Relaxed structures: NaNbCl6

Biaxial strain was applied to a sheet of NaNbCl6 in its plane. Positive strain is tensile. Only the atoms relaxed in the strained cells.

A sheet of NaNbCl6, -3% biaxial strain in its plane, relaxed in PBEsol (doubtful):
16
Lattice="6.6584 0 0 0 6.2972 0 0 0 22.3025" pbc="T T F"
Cl 4.981 3.842 6.438
Cl 3.978 0.313 8.131
Cl 0.572 5.764 8.078
Nb 5.233 4.729 8.517
Cl 6.468 2.787 9.272
Cl 3.258 3.56 9.279
Cl 5.432 5.442 10.878
Na 4.624 1.783 11.086
Na 1.295 4.333 11.216
Cl 2.103 0.674 11.425
Cl 6.588 2.556 13.024
Cl 3.139 3.328 13.03
Nb 1.903 1.386 13.786
Cl 3.901 0.352 14.224
Cl 0.649 5.802 14.171
Cl 1.651 2.274 15.864

A sheet of NaNbCl6, -1.5% biaxial strain in its plane, relaxed in PBEsol (doubtful):
16
Lattice="6.7614 0 0 0 6.3945 0 0 0 22.3025" pbc="T T F"
Cl 5.057 3.939 6.476
Cl 0.55 5.845 8.115
Cl 4.05 0.299 8.182
Nb 5.311 4.812 8.561
Cl 6.552 2.868 9.302
Cl 3.34 3.632 9.317
Cl 5.524 5.53 10.913
Na 4.697 1.789 11.087
Na 1.316 4.421 11.215
Cl 2.143 0.68 11.389
Cl 6.721 2.578 12.986
Cl 3.171 3.343 13
Nb 1.93 1.399 13.741
Cl 0.669 5.911 14.121
Cl 3.931 0.366 14.188
Cl 1.676 2.272 15.826

A sheet of NaNbCl6, +1.5% biaxial strain in its plane, relaxed in PBEsol (doubtful):
16
Lattice="6.9673 0 0 0 6.5893 0 0 0 22.3025" pbc="T T F"
Cl 5.198 4.184 6.546
Cl 0.515 6.025 8.196
Cl 4.223 0.32 8.295
Nb 5.472 5.004 8.65
Cl 6.709 3.046 9.353
Cl 3.502 3.821 9.39
Na 4.822 1.795 11.05
Cl 5.709 5.714 10.996
Cl 2.225 0.686 11.306
Na 1.338 4.604 11.253
Cl 0.018 2.578 12.913
Cl 3.225 3.353 12.95
Nb 1.989 1.396 13.653
Cl 0.739 6.079 14.008
Cl 3.998 0.374 14.107
Cl 1.714 2.216 15.757

A sheet of NaNbCl6, +3% biaxial strain in its plane, relaxed in PBEsol (doubtful):
16
Lattice="7.0703 0 0 0 6.6867 0 0 0 22.3025" pbc="T T F"
Cl 5.271 4.283 6.575
Cl 0.502 6.095 8.222
Cl 4.317 0.321 8.327
Nb 5.553 5.089 8.684
Cl 6.78 3.125 9.381
Cl 3.58 3.915 9.419
Na 4.879 1.803 11.038
Cl 5.801 5.811 11.024
Cl 2.266 0.683 11.279
Na 1.344 4.691 11.264
Cl 0.045 2.58 12.884
Cl 3.245 3.369 12.922
Nb 2.018 1.405 13.619
Cl 0.782 6.173 13.976
Cl 4.037 0.4 14.081
Cl 1.736 2.211 15.728
